Relaxed structures: TiNbB2

In TiNbB2, one Nb atom in 7 was replaced by Zr or Mo. All runs used one cell of 28 atoms, in which the atoms and the lattice relaxed.

Zr substituting for Nb in TiNbB2 (Amm2), 1 in 7, relaxed in r2SCAN:
28
Lattice="3.1008 -4.9631 -4.3441 3.1008 -4.9631 4.3441 -3.1027 -6.6187 0" pbc="T T T"
Ti 0.007 -8.281 -3.1
Ti 3.1 -8.272 -3.08
Ti 3.096 -4.963 -3.088
Nb 1.55 -13.235 -1.272
Nb 1.548 -9.928 -1.272
Nb 1.549 -6.614 -1.264
Nb 1.55 -3.319 -1.266
B 3.082 -14.87 -0.475
B 0.002 -11.581 -0.503
B 3.096 -11.582 -0.503
B 0.016 -8.293 -0.475
B 3.1 -8.272 -0.495
B 0.013 -4.943 -0.468
B -0.015 -1.675 -0.468
B 1.549 -11.582 0.463
B 4.646 -11.584 0.514
B -1.554 -8.29 0.524
B 1.553 -8.276 0.505
B 4.647 -8.268 0.505
B 1.555 -4.96 0.514
B -1.549 -4.947 0.524
Ti -0.01 -9.919 1.244
Ti 3.113 -9.912 1.237
Ti 3.087 -6.632 1.237
Ti 0.004 -6.619 1.256
Zr 1.549 -11.582 3.047
Nb 1.55 -8.263 3.078
Nb 1.55 -4.967 3.08

Zr substituting for Nb in TiNbB2 (Amm2), 1 in 7, relaxed in PBEsol (doubtful: it relaxed to a cell whose proportions differ from the given one's by over 8%):
28
Lattice="3.0877 -4.9289 -4.3115 3.0877 -4.9289 4.3115 -3.0896 -6.573 0" pbc="T T T"
Ti 0.006 -8.223 -3.078
Ti 3.087 -8.215 -3.059
Ti 3.083 -4.928 -3.067
Nb 1.543 -13.144 -1.262
Nb 1.542 -9.859 -1.262
Nb 1.543 -6.569 -1.254
Nb 1.543 -3.296 -1.256
B 3.07 -14.768 -0.476
B 0.001 -11.502 -0.503
B 3.084 -11.502 -0.503
B 0.015 -8.235 -0.476
B 3.087 -8.215 -0.496
B 0.013 -4.909 -0.469
B -0.014 -1.663 -0.469
B 1.542 -11.502 0.463
B 4.626 -11.504 0.516
B -1.547 -8.233 0.524
B 1.546 -8.22 0.508
B 4.628 -8.211 0.508
B -1.543 -4.913 0.524
B 1.548 -4.926 0.516
Ti -0.009 -9.851 1.233
Ti 3.1 -9.845 1.227
Ti 0.004 -6.573 1.245
Ti 3.075 -6.586 1.227
Zr 1.542 -11.502 3.024
Nb 1.543 -8.206 3.055
Nb 1.543 -4.932 3.057

Mo substituting for Nb in TiNbB2 (Amm2), 1 in 7, relaxed in r2SCAN:
28
Lattice="3.0942 -4.8992 -4.3069 3.0942 -4.8992 4.3069 -3.0937 -6.5319 0" pbc="T T T"
Ti 0.005 -11.433 -3.066
Ti -0.004 -8.161 -3.056
Ti 3.094 -8.165 -3.068
Nb 1.552 -13.067 -1.257
Nb 1.543 -9.795 -1.257
Nb 1.552 -6.535 -1.261
Nb 1.546 -3.262 -1.258
B 3.105 -14.711 -0.499
B 3.098 -11.43 -0.482
B -0.01 -8.152 -0.499
B 3.094 -8.165 -0.489
B -0.009 -4.912 -0.502
B 3.091 -4.901 -0.482
B 0.01 -1.62 -0.502
B 1.547 -11.431 0.525
B 4.643 -11.429 0.502
B -1.546 -8.156 0.493
B 1.546 -8.163 0.505
B 4.643 -8.168 0.505
B -1.547 -4.908 0.493
B 1.546 -4.901 0.502
Ti -0.004 -6.53 1.241
Ti 0.005 -9.802 1.251
Ti 3.086 -9.81 1.255
Ti 3.103 -6.52 1.255
Nb 1.548 -8.17 3.049
Nb 1.542 -4.897 3.046
Mo 1.547 -11.431 3.06

Mo substituting for Nb in TiNbB2 (Amm2), 1 in 7, relaxed in PBEsol (doubtful: it relaxed to a cell whose proportions differ from the given one's by over 8%):
28
Lattice="3.0818 -4.8666 -4.2766 3.0818 -4.8666 4.2766 -3.0814 -6.4887 0" pbc="T T T"
Ti 0.004 -11.357 -3.044
Ti -0.004 -8.107 -3.035
Ti 3.082 -8.111 -3.047
Nb 1.545 -6.491 -1.253
Nb 1.54 -3.24 -1.251
Nb 1.545 -12.98 -1.249
Nb 1.537 -9.731 -1.249
B 3.092 -14.613 -0.499
B 3.085 -11.354 -0.483
B -0.01 -8.098 -0.499
B 3.082 -8.111 -0.489
B -0.009 -4.88 -0.502
B 3.079 -4.868 -0.483
B 0.009 -1.609 -0.502
B 1.541 -11.355 0.528
B 4.624 -11.354 0.502
B -1.54 -8.102 0.495
B 1.54 -8.108 0.505
B 4.624 -8.114 0.505
B -1.541 -4.875 0.495
B 1.54 -4.868 0.502
Ti 0.005 -9.737 1.241
Ti 3.074 -9.744 1.245
Ti -0.003 -6.487 1.232
Ti 3.09 -6.478 1.245
Mo 1.541 -11.355 3.039
Nb 1.542 -8.116 3.026
Nb 1.537 -4.864 3.023
